Relaxed structures: ScHf2Zr4

Films of ScHf2Zr4 with (11-20) faces were cut to different thicknesses. Each has the bulk's composition, and bare surfaces. Indices refer to the conventional cell of the ordered crystal (R-3m). The in-plane lattice was held at the bulk's, and all atoms relaxed.

ScHf2Zr4 (R-3m), relaxed in PBEsol:
{"group": "R-3m", "cell": {"a": 3.179, "c": 53.644}, "sites": [["Hf", "6c", 0, 0, 0.0957], ["Sc", "3a", 0, 0, 0], ["Zr", "6c", 0, 0, 0.191], ["Zr", "6c", 0, 0, 0.2844]]}

The (11-20) surface of ScHf2Zr4 (R-3m), 4.8 Å film, relaxed in r2SCAN:
21
Lattice="18.1681 -0.0104 0 -0.5715 5.5673 0 0 0 16.1792" pbc="T T F"
Sc -0.286 2.784 6.507
Zr 2.69 0.827 6.604
Zr 7.842 0.834 6.6
Hf 12.88 2.444 6.624
Hf 4.716 3.113 6.624
Zr 9.755 4.723 6.6
Zr 14.906 4.729 6.604
Sc 0 0 8.09
Hf 5.313 0.261 8.09
Zr 15.393 1.703 8.09
Zr 10.352 2.08 8.09
Zr 7.245 3.477 8.09
Zr 2.204 3.854 8.09
Hf 12.283 5.296 8.09
Zr 2.69 0.827 9.575
Zr 7.842 0.834 9.579
Hf 12.88 2.444 9.555
Hf 4.716 3.113 9.555
Zr 9.755 4.723 9.579
Zr 14.906 4.729 9.575
Sc -0.286 2.784 9.672

The (11-20) surface of ScHf2Zr4 (R-3m), 4.8 Å film, relaxed in PBEsol:
21
Lattice="17.9753 0 0 -0.5623 5.4776 0 0 0 16.1792" pbc="T T F"
Sc -0.281 2.739 6.526
Zr 7.764 0.841 6.61
Zr 2.649 0.853 6.624
Hf 12.742 2.357 6.634
Hf 4.671 3.12 6.634
Zr 9.649 4.636 6.61
Zr 14.764 4.625 6.624
Sc 0 0 8.09
Hf 5.261 0.331 8.09
Zr 15.234 1.665 8.09
Zr 10.224 2.054 8.09
Zr 7.189 3.424 8.09
Zr 2.179 3.812 8.09
Hf 12.153 5.147 8.09
Hf 12.742 2.357 9.546
Hf 4.671 3.12 9.546
Zr 7.764 0.841 9.57
Zr 2.649 0.853 9.556
Zr 9.649 4.636 9.57
Zr 14.764 4.625 9.556
Sc -0.281 2.739 9.653

The (11-20) surface of ScHf2Zr4 (R-3m), 6.4 Å film, relaxed in r2SCAN:
28
Lattice="18.1681 -0.0104 0 -0.5715 5.5673 0 0 0 17.7688" pbc="T T F"
Sc -0.286 2.784 6.446
Zr 2.693 0.851 6.602
Zr 7.534 1.446 6.604
Hf 12.729 2.304 6.636
Hf 4.868 3.253 6.636
Zr 10.063 4.111 6.604
Zr 14.904 4.706 6.602
Sc 0 0 8.079
Zr 10.254 1.155 8.094
Zr 15.366 1.775 8.109
Zr 2.231 3.782 8.109
Zr 7.342 4.402 8.094
Hf 5.19 0.254 8.171
Hf 12.407 5.303 8.171
Hf 12.692 2.519 9.598
Hf 4.904 3.038 9.598
Zr 2.517 0.998 9.66
Zr 7.628 1.618 9.675
Sc -0.286 2.784 9.69
Zr 9.968 3.939 9.675
Zr 15.08 4.559 9.66
Hf 5.154 0.47 11.133
Hf 12.443 5.087 11.133
Zr 10.348 1.327 11.165
Zr 15.19 1.922 11.167
Zr 2.407 3.635 11.167
Zr 7.248 4.23 11.165
Sc 0 0 11.323

The (11-20) surface of ScHf2Zr4 (R-3m), 6.4 Å film, relaxed in PBEsol:
28
Lattice="17.9753 0 0 -0.5623 5.4776 0 0 0 17.7688" pbc="T T F"
Sc -0.281 2.739 6.456
Hf 12.589 2.373 6.568
Hf 4.824 3.104 6.568
Zr 2.851 0.768 6.736
Zr 7.201 1.256 6.719
Zr 10.212 4.222 6.719
Zr 14.562 4.709 6.736
Zr 10.018 1.467 7.978
Zr 7.395 4.01 7.978
Sc 0 0 8.123
Zr 15.203 1.96 8.057
Zr 2.21 3.518 8.057
Hf 12.777 0.111 8.355
Hf 4.636 5.367 8.355
Hf 4.917 2.628 9.413
Hf 12.496 2.85 9.413
Sc -0.281 2.739 9.646
Zr 2.491 0.779 9.711
Zr 14.922 4.699 9.711
Zr 7.676 1.272 9.791
Zr 9.737 4.206 9.791
Zr 14.843 1.97 11.032
Zr 2.57 3.507 11.032
Zr 10.493 1.483 11.05
Zr 6.92 3.995 11.05
Hf 5.105 0.365 11.201
Hf 12.308 5.112 11.201
Sc 0 0 11.313

The (11-20) surface of ScHf2Zr4 (R-3m), 7.9 Å film, relaxed in r2SCAN:
35
Lattice="18.1681 -0.0104 0 -0.5715 5.5673 0 0 0 19.3584" pbc="T T F"
Sc -0.286 2.784 6.43
Zr 2.697 0.94 6.579
Zr 7.595 1.503 6.573
Hf 12.729 2.206 6.647
Hf 4.867 3.351 6.647
Zr 10.002 4.054 6.573
Zr 14.9 4.617 6.579
Sc 0 0 8.011
Hf 5.189 0.404 8.148
Zr 10.275 1.068 8.097
Zr 15.345 1.659 8.108
Zr 2.251 3.897 8.108
Zr 7.321 4.489 8.097
Hf 12.407 5.153 8.148
Zr 2.521 1.058 9.679
Zr 7.607 1.657 9.679
Hf 12.714 2.346 9.679
Sc -0.286 2.784 9.679
Hf 4.882 3.211 9.679
Zr 9.99 3.9 9.679
Zr 15.076 4.499 9.679
Hf 5.189 0.404 11.21
Hf 12.407 5.153 11.21
Sc 0 0 11.348
Zr 10.275 1.068 11.262
Zr 15.345 1.659 11.25
Zr 2.251 3.897 11.25
Zr 7.321 4.489 11.262
Hf 12.729 2.206 12.712
Hf 4.867 3.351 12.712
Zr 2.697 0.94 12.78
Zr 7.595 1.503 12.786
Zr 10.002 4.054 12.786
Zr 14.9 4.617 12.78
Sc -0.286 2.784 12.929

The (11-20) surface of ScHf2Zr4 (R-3m), 7.9 Å film, relaxed in PBEsol:
35
Lattice="17.9753 0 0 -0.5623 5.4776 0 0 0 19.3584" pbc="T T F"
Sc -0.281 2.739 6.484
Zr 2.644 0.947 6.65
Zr 7.521 1.502 6.629
Zr 9.892 3.976 6.629
Zr 14.769 4.531 6.65
Hf 12.609 2.203 6.689
Hf 4.804 3.275 6.689
Sc 0 0 8.044
Zr 10.165 1.07 8.116
Zr 15.206 1.637 8.142
Zr 2.207 3.841 8.142
Zr 7.248 4.408 8.116
Hf 5.132 0.407 8.166
Hf 12.281 5.071 8.166
Zr 2.479 1.051 9.679
Zr 7.533 1.622 9.679
Hf 12.581 2.313 9.679
Sc -0.281 2.739 9.679
Hf 4.832 3.165 9.679
Zr 9.88 3.856 9.679
Zr 14.935 4.426 9.679
Hf 5.132 0.407 11.192
Zr 10.165 1.07 11.242
Zr 15.206 1.637 11.217
Zr 2.207 3.841 11.217
Zr 7.248 4.408 11.242
Hf 12.281 5.071 11.192
Sc 0 0 11.315
Zr 2.644 0.947 12.709
Zr 7.521 1.502 12.729
Hf 12.609 2.203 12.669
Hf 4.804 3.275 12.669
Zr 9.892 3.976 12.729
Zr 14.769 4.531 12.709
Sc -0.281 2.739 12.875
